Crystal record: CoCu6Al7 (P2/m)

This crystal was modelled from NiCu6Al7 (P2/m; itself made from AlCu by substitution) by replacing Ni by Co.

The DFT code relaxed the cell in r2SCAN, with the DFT code's soft PAW datasets, plane waves to 500 eV, Gaussian smearing of 0.1 eV. A copy was also relaxed with the hybrid HSE06 and PBEsol.

Computing times, on virtual CPUs of a shared AMD EPYC server
Method | k-points | One run
r2SCAN | 5×10×3 | 77 s on 1 CPU
PBEsol | 5×10×3 | 51 s on 1 CPU
r2SCAN+rVV10 | 5×10×3 | 50 s on 1 CPU
HSE06 | 5×10×3 | 1.7 min on 6 CPUs
One run is the wall time to compute the 14-atom cell from scratch, at fixed geometry with those k-points, plus any analysis of its bands, orbitals and charges, which differs between methods.

The properties listed below are for a state with no moment on Co. HSE06 tends to make a metal's bands too wide and its moments too large, so a GGA is often nearer to measurement. The density of states is a broadened average over interpolated bands, and can be 20% or more from the value at the Fermi level itself.

Monoclinic, P2/m (No. 10), with a = 6.566 Å, b = 2.897 Å, c = 9.410 Å, β = 98.9°
Al 2m (0.274, 0, 0.431), 2m (0.142, 0, 0.704), 2m (0.426, 0, 0.145), 1a (0, 0, 0)
Co 1f (0, 1/2, 1/2)
Cu 2n (0.137, 1/2, 0.213), 2n (0.713, 1/2, 0.075), 2n (0.564, 1/2, 0.360)

At 0 K, PBEsol finds no imaginary vibration at the zone centre.

Formation energy (eV/atom): r2SCAN gives −0.257, HSE06 gives −0.221, PBEsol gives −0.261
Volume per atom (Å³): r2SCAN gives 12.63, HSE06 gives 12.86, PBEsol gives 12.61
Bulk modulus (GPa): r2SCAN gives 144, PBEsol gives 139
Density of states within 0.4 eV of E_F (states/eV per atom): r2SCAN gives 0.24, HSE06 gives 0.18, PBEsol gives 0.26
Shear modulus (GPa): r2SCAN gives 56, PBEsol gives 51
Debye temperature from elasticity (K): r2SCAN gives 442, PBEsol gives 420

It has no band gap in r2SCAN. It has none in HSE06 either. The machine-learned potential MACE-MPA-0 disagrees on the shear modulus, giving 28 GPa. The force field EAM has no result, as it relaxes the crystal to another structure.